Relaxed structures: CaSnTe2

In CaSnTe2, a fraction x of the Sn atoms was replaced by Pb. Every composition used one cell of 12 atoms with 3 of these sites, and the atoms and the lattice relaxed.

CaSnTe2 (C2/m), relaxed in HSE06 (our DFT code):
{"group": "C2/m", "cell": {"a": 6.38, "b": 6.37, "c": 6.381, "beta": 90.01}, "sites": [["Ca", "2a", 0, 0, 0], ["Sn", "2d", 0, 0.5, 0.5], ["Te", "2b", 0, 0.5, 0], ["Te", "2c", 0, 0, 0.5]]}

CaSnTe2 (C2/m), relaxed in PBEsol (our DFT code):
{"group": "C2/m", "cell": {"a": 6.307, "b": 6.295, "c": 6.307, "beta": 90.02}, "sites": [["Ca", "2a", 0, 0, 0], ["Sn", "2d", 0, 0.5, 0.5], ["Te", "2b", 0, 0.5, 0], ["Te", "2c", 0, 0, 0.5]]}

CaSnTe2 (C2/m), relaxed in r2SCAN (our DFT code):
{"group": "C2/m", "cell": {"a": 6.389, "b": 6.378, "c": 6.391, "beta": 90.01}, "sites": [["Ca", "2a", 0, 0, 0], ["Sn", "2d", 0, 0.5, 0.5], ["Te", "2b", 0, 0.5, 0], ["Te", "2c", 0, 0, 0.5]]}

CaSnTe2 (C2/m), relaxed in optB88-vdW (VASP):
{"group": "C2/m", "cell": {"a": 6.396, "b": 6.384, "c": 6.396, "beta": 90.01}, "sites": [["Ca", "2a", 0, 0, 0], ["Sn", "2d", 0, 0.5, 0.5], ["Te", "2b", 0, 0.5, 0], ["Te", "2c", 0, 0, 0.5]]}

CaSnTe2 (C2/m), relaxed in r2SCAN-L (VASP):
{"group": "C2/m", "cell": {"a": 6.386, "b": 6.375, "c": 6.386, "beta": 90.01}, "sites": [["Ca", "2a", 0, 0, 0], ["Sn", "2d", 0, 0.5, 0.5], ["Te", "2b", 0, 0.5, 0], ["Te", "2c", 0, 0, 0.5]]}

CaSnTe2 (started in C2/m), relaxed in r2SCANh+SOC (our DFT code):
{"group": "Cmmm", "cell": {"a": 6.375, "b": 6.376, "c": 6.387}, "sites": [["Ca", "2a", 0, 0, 0], ["Sn", "2c", 0, 0.5, 0.5], ["Te", "2b", 0, 0.5, 0], ["Te", "2d", 0, 0, 0.5]]}

CaSnTe2 (C2/m), relaxed in LDA (CP2K):
{"group": "C2/m", "cell": {"a": 6.258, "b": 6.245, "c": 6.257, "beta": 90.01}, "sites": [["Ca", "2a", 0, 0, 0], ["Sn", "2d", 0, 0.5, 0.5], ["Te", "2b", 0, 0.5, 0], ["Te", "2c", 0, 0, 0.5]]}

Ca3Sn2PbTe6 (C2/m), relaxed in PBEsol (our DFT code):
{"group": "C2/m", "cell": {"a": 14.155, "b": 6.323, "c": 8.957, "beta": 108.43}, "sites": [["Ca", "2b", 0, 0.5, 0], ["Ca", "4i", 0.167, 0, 0.3333], ["Pb", "2d", 0, 0.5, 0.5], ["Sn", "4i", 0.1651, 0, 0.8331], ["Te", "2a", 0, 0, 0], ["Te", "2c", 0, 0, 0.5], ["Te", "4i", 0.1688, 0.5, 0.8382], ["Te", "4i", 0.1692, 0.5, 0.331]]}

Ca3Sn2PbTe6 (C2/m), relaxed in optB88-vdW (VASP):
{"group": "C2/m", "cell": {"a": 14.352, "b": 6.41, "c": 9.08, "beta": 108.44}, "sites": [["Ca", "2b", 0, 0.5, 0], ["Ca", "4i", 0.167, 0, 0.3332], ["Pb", "2d", 0, 0.5, 0.5], ["Sn", "4i", 0.1653, 0, 0.8331], ["Te", "2a", 0, 0, 0], ["Te", "2c", 0, 0, 0.5], ["Te", "4i", 0.1685, 0.5, 0.8376], ["Te", "4i", 0.1688, 0.5, 0.3314]]}

Ca3Sn2PbTe6 (C2/m), relaxed in r2SCAN-L (VASP):
{"group": "C2/m", "cell": {"a": 14.333, "b": 6.403, "c": 9.069, "beta": 108.44}, "sites": [["Ca", "2b", 0, 0.5, 0], ["Ca", "4i", 0.1671, 0, 0.3332], ["Pb", "2d", 0, 0.5, 0.5], ["Sn", "4i", 0.165, 0, 0.8333], ["Te", "2a", 0, 0, 0], ["Te", "2c", 0, 0, 0.5], ["Te", "4i", 0.1687, 0.5, 0.8381], ["Te", "4i", 0.1691, 0.5, 0.3311]]}

Ca3Sn2PbTe6 (C2/m), relaxed in SCAN (VASP):
{"group": "C2/m", "cell": {"a": 14.301, "b": 6.386, "c": 9.052, "beta": 108.42}, "sites": [["Ca", "2b", 0, 0.5, 0], ["Ca", "4i", 0.1667, 0, 0.3333], ["Pb", "2d", 0, 0.5, 0.5], ["Sn", "4i", 0.1653, 0, 0.8331], ["Te", "2a", 0, 0, 0], ["Te", "2c", 0, 0, 0.5], ["Te", "4i", 0.1687, 0.5, 0.8378], ["Te", "4i", 0.169, 0.5, 0.3313]]}

Ca3Sn2PbTe6 (C2/m), relaxed in r2SCANh+SOC (our DFT code):
{"group": "C2/m", "cell": {"a": 14.33, "b": 6.4, "c": 9.063, "beta": 108.51}, "sites": [["Ca", "2c", 0, 0, 0.5], ["Ca", "4i", 0.1668, 0.5, 0.8332], ["Pb", "2a", 0, 0, 0], ["Sn", "4i", 0.1662, 0.5, 0.3343], ["Te", "2b", 0, 0.5, 0], ["Te", "2d", 0, 0.5, 0.5], ["Te", "4i", 0.169, 0, 0.3384], ["Te", "4i", 0.1692, 0, 0.831]]}

Ca3Sn2PbTe6 (C2/m), relaxed in LDA (CP2K):
{"group": "C2/m", "cell": {"a": 14.025, "b": 6.263, "c": 8.874, "beta": 108.43}, "sites": [["Ca", "2b", 0, 0.5, 0], ["Ca", "4i", 0.167, 0, 0.3334], ["Pb", "2d", 0, 0.5, 0.5], ["Sn", "4i", 0.1654, 0, 0.8329], ["Te", "2a", 0, 0, 0], ["Te", "2c", 0, 0, 0.5], ["Te", "4i", 0.1682, 0.5, 0.8369], ["Te", "4i", 0.1685, 0.5, 0.3316]]}

Ca3SnPb2Te6 (C2/m), relaxed in PBEsol (our DFT code):
{"group": "C2/m", "cell": {"a": 14.212, "b": 6.349, "c": 8.993, "beta": 108.43}, "sites": [["Ca", "2c", 0, 0, 0.5], ["Ca", "4i", 0.1663, 0.5, 0.8334], ["Pb", "4i", 0.1685, 0.5, 0.3339], ["Sn", "2a", 0, 0, 0], ["Te", "2b", 0, 0.5, 0], ["Te", "2d", 0, 0.5, 0.5], ["Te", "4i", 0.1641, 0, 0.8357], ["Te", "4i", 0.1644, 0, 0.3281]]}

Ca3SnPb2Te6 (C2/m), relaxed in r2SCAN (our DFT code):
{"group": "C2/m", "cell": {"a": 14.407, "b": 6.436, "c": 9.114, "beta": 108.44}, "sites": [["Ca", "2c", 0, 0, 0.5], ["Ca", "4i", 0.1663, 0.5, 0.8336], ["Pb", "4i", 0.1682, 0.5, 0.3336], ["Sn", "2a", 0, 0, 0], ["Te", "2b", 0, 0.5, 0], ["Te", "2d", 0, 0.5, 0.5], ["Te", "4i", 0.1642, 0, 0.8355], ["Te", "4i", 0.1645, 0, 0.3284]]}

Ca3SnPb2Te6 (C2/m), relaxed in r2SCAN-L (VASP):
{"group": "C2/m", "cell": {"a": 14.394, "b": 6.431, "c": 9.103, "beta": 108.43}, "sites": [["Ca", "2c", 0, 0, 0.5], ["Ca", "4i", 0.1663, 0.5, 0.8336], ["Pb", "4i", 0.1681, 0.5, 0.3336], ["Sn", "2a", 0, 0, 0], ["Te", "2b", 0, 0.5, 0], ["Te", "2d", 0, 0.5, 0.5], ["Te", "4i", 0.1643, 0, 0.8354], ["Te", "4i", 0.1645, 0, 0.3285]]}

Ca3SnPb2Te6 (C2/m), relaxed in r2SCANh+SOC (our DFT code):
{"group": "C2/m", "cell": {"a": 14.386, "b": 6.424, "c": 9.1, "beta": 108.5}, "sites": [["Ca", "2b", 0, 0.5, 0], ["Ca", "4i", 0.1664, 0, 0.3335], ["Pb", "4i", 0.1677, 0, 0.8329], ["Sn", "2d", 0, 0.5, 0.5], ["Te", "2a", 0, 0, 0], ["Te", "2c", 0, 0, 0.5], ["Te", "4i", 0.1641, 0.5, 0.3356], ["Te", "4i", 0.1643, 0.5, 0.8281]]}

Ca3SnPb2Te6 (C2/m), relaxed in LDA (CP2K):
{"group": "C2/m", "cell": {"a": 14.061, "b": 6.28, "c": 8.897, "beta": 108.43}, "sites": [["Ca", "2c", 0, 0, 0.5], ["Ca", "4i", 0.1663, 0.5, 0.8333], ["Pb", "4i", 0.1681, 0.5, 0.3339], ["Sn", "2a", 0, 0, 0], ["Te", "2b", 0, 0.5, 0], ["Te", "2d", 0, 0.5, 0.5], ["Te", "4i", 0.1648, 0, 0.8351], ["Te", "4i", 0.165, 0, 0.3295]]}

CaPbTe2 (Cmmm), relaxed in HSE06 (our DFT code):
{"group": "Cmmm", "cell": {"a": 6.454, "b": 6.461, "c": 6.459}, "sites": [["Ca", "2a", 0, 0, 0], ["Pb", "2c", 0, 0.5, 0.5], ["Te", "2b", 0, 0.5, 0], ["Te", "2d", 0, 0, 0.5]]}

CaPbTe2 (started in Cmmm), relaxed in PBEsol (our DFT code):
{"group": "C2/m", "cell": {"a": 6.385, "b": 6.377, "c": 6.383, "beta": 90.01}, "sites": [["Ca", "2a", 0, 0, 0], ["Pb", "2d", 0, 0.5, 0.5], ["Te", "2b", 0, 0.5, 0], ["Te", "2c", 0, 0, 0.5]]}

CaPbTe2 (Cmmm), relaxed in r2SCAN (our DFT code):
{"group": "Cmmm", "cell": {"a": 6.464, "b": 6.471, "c": 6.471}, "sites": [["Ca", "2a", 0, 0, 0], ["Pb", "2c", 0, 0.5, 0.5], ["Te", "2b", 0, 0.5, 0], ["Te", "2d", 0, 0, 0.5]]}

CaPbTe2 (Cmmm), relaxed in r2SCAN-L (VASP):
{"group": "Cmmm", "cell": {"a": 6.458, "b": 6.464, "c": 6.463}, "sites": [["Ca", "2a", 0, 0, 0], ["Pb", "2c", 0, 0.5, 0.5], ["Te", "2b", 0, 0.5, 0], ["Te", "2d", 0, 0, 0.5]]}

CaPbTe2 (started in Cmmm), relaxed in SCAN (VASP):
{"group": "C2/m", "cell": {"a": 6.449, "b": 6.439, "c": 6.447, "beta": 90.09}, "sites": [["Ca", "2a", 0, 0, 0], ["Pb", "2d", 0, 0.5, 0.5], ["Te", "2b", 0, 0.5, 0], ["Te", "2c", 0, 0, 0.5]]}

CaPbTe2 (started in Cmmm), relaxed in r2SCANh+SOC (our DFT code):
{"group": "C2/m", "cell": {"a": 6.457, "b": 6.449, "c": 6.463, "beta": 90.03}, "sites": [["Ca", "2a", 0, 0, 0], ["Pb", "2d", 0, 0.5, 0.5], ["Te", "2b", 0, 0.5, 0], ["Te", "2c", 0, 0, 0.5]]}

CaPbTe2 (started in Cmmm), relaxed in LDA (CP2K):
{"group": "C2/m", "cell": {"a": 6.308, "b": 6.299, "c": 6.306, "beta": 90.01}, "sites": [["Ca", "2a", 0, 0, 0], ["Pb", "2d", 0, 0.5, 0.5], ["Te", "2b", 0, 0.5, 0], ["Te", "2c", 0, 0, 0.5]]}
